Relaxed structures: Sc3InN4

In Sc3InN4, one In atom in 4 was replaced by Al or Ga. All runs used one cell of 32 atoms, in which the atoms and the lattice relaxed.

Al substituting for In in Sc3InN4 (Pmmm), 1 in 4, relaxed in PBEsol (VASP):
{"group": "Fmmm", "cell": {"a": 8.996, "b": 12.635, "c": 12.724}, "sites": [["Al", "4b", 0, 0, 0.5], ["In", "4a", 0, 0, 0], ["In", "8i", 0, 0, 0.2526], ["N", "8d", 0.25, 0, 0.25], ["N", "8e", 0.25, 0.25, 0], ["N", "8f", 0.25, 0.25, 0.25], ["N", "8g", 0.2326, 0, 0.5], ["N", "16m", 0, 0.1251, 0.3811], ["N", "16m", 0, 0.13, 0.1248], ["Sc", "8c", 0, 0.25, 0.25], ["Sc", "8h", 0, 0.2485, 0.5], ["Sc", "32p", 0.2477, 0.1248, 0.3759]]}

Al substituting for In in Sc3InN4 (Pmmm), 1 in 4, relaxed in PBE (CP2K):
{"group": "Fmmm", "cell": {"a": 9.086, "b": 12.769, "c": 12.856}, "sites": [["Al", "4b", 0, 0, 0.5], ["In", "4a", 0, 0, 0], ["In", "8i", 0, 0, 0.2525], ["N", "8d", 0.25, 0, 0.25], ["N", "8e", 0.25, 0.25, 0], ["N", "8f", 0.25, 0.25, 0.25], ["N", "8g", 0.2315, 0, 0.5], ["N", "16m", 0, 0.1255, 0.3813], ["N", "16m", 0, 0.1308, 0.1248], ["Sc", "8c", 0, 0.25, 0.25], ["Sc", "8h", 0, 0.2485, 0.5], ["Sc", "32p", 0.2473, 0.1249, 0.3761]]}

Ga substituting for In in Sc3InN4 (Pmmm), 1 in 4, relaxed in PBEsol (VASP):
{"group": "Fmmm", "cell": {"a": 9.009, "b": 12.665, "c": 12.754}, "sites": [["Ga", "4b", 0, 0, 0.5], ["In", "4a", 0, 0, 0], ["In", "8i", 0, 0, 0.2519], ["N", "8d", 0.25, 0, 0.25], ["N", "8e", 0.25, 0.25, 0], ["N", "8f", 0.25, 0.25, 0.25], ["N", "8g", 0.2385, 0, 0.5], ["N", "16m", 0, 0.1274, 0.3785], ["N", "16m", 0, 0.1302, 0.1248], ["Sc", "8c", 0, 0.25, 0.25], ["Sc", "8h", 0, 0.2488, 0.5], ["Sc", "32p", 0.2483, 0.125, 0.3757]]}

Ga substituting for In in Sc3InN4 (Pmmm), 1 in 4, relaxed in PBE (CP2K):
{"group": "Fmmm", "cell": {"a": 9.102, "b": 12.808, "c": 12.891}, "sites": [["Ga", "4b", 0, 0, 0.5], ["In", "4a", 0, 0, 0], ["In", "8i", 0, 0, 0.2519], ["N", "8d", 0.25, 0, 0.25], ["N", "8e", 0.25, 0.25, 0], ["N", "8f", 0.25, 0.25, 0.25], ["N", "8g", 0.2383, 0, 0.5], ["N", "16m", 0, 0.1282, 0.3784], ["N", "16m", 0, 0.131, 0.1247], ["Sc", "8c", 0, 0.25, 0.25], ["Sc", "8h", 0, 0.2488, 0.5], ["Sc", "32p", 0.248, 0.1253, 0.3757]]}
